Relaxed structures: MnCoPdNi

Biaxial strain was applied to MnCoPdNi in the (100) plane. Positive strain is tensile. Indices refer to the conventional cell of the ordered crystal (Pmmm). On the tetragonal axes of the simpler crystal in which Mn and Co aren't told apart, (100) is of the type {100}. The atoms and the rest of the lattice relaxed, so that the only stress is the imposed one.

MnCoPdNi (Pmmm), -1% biaxial strain in the (100) plane, spin-polarized, relaxed in PBE (Quantum ESPRESSO):
{"group": "Pmmm", "cell": {"a": 3.678, "b": 3.68, "c": 3.733}, "sites": [["Co", "1g", 0, 0.5, 0.5], ["Mn", "1a", 0, 0, 0], ["Ni", "1f", 0.5, 0.5, 0], ["Pd", "1d", 0.5, 0, 0.5]]}

MnCoPdNi (Pmmm), -2% biaxial strain in the (100) plane, spin-polarized, relaxed in PBE (Quantum ESPRESSO):
{"group": "Pmmm", "cell": {"a": 3.641, "b": 3.643, "c": 3.783}, "sites": [["Co", "1g", 0, 0.5, 0.5], ["Mn", "1a", 0, 0, 0], ["Ni", "1f", 0.5, 0.5, 0], ["Pd", "1d", 0.5, 0, 0.5]]}

MnCoPdNi (Pmmm), -3% biaxial strain in the (100) plane, spin-polarized, relaxed in PBE (Quantum ESPRESSO):
{"group": "Pmmm", "cell": {"a": 3.603, "b": 3.606, "c": 3.829}, "sites": [["Co", "1g", 0, 0.5, 0.5], ["Mn", "1a", 0, 0, 0], ["Ni", "1f", 0.5, 0.5, 0], ["Pd", "1d", 0.5, 0, 0.5]]}

MnCoPdNi (Pmmm), -3% biaxial strain in the (100) plane, other dimensions held, spin-polarized, relaxed in PBE (Quantum ESPRESSO):
{"group": "Pmmm", "cell": {"a": 3.603, "b": 3.606, "c": 3.685}, "sites": [["Co", "1g", 0, 0.5, 0.5], ["Mn", "1a", 0, 0, 0], ["Ni", "1f", 0.5, 0.5, 0], ["Pd", "1d", 0.5, 0, 0.5]]}
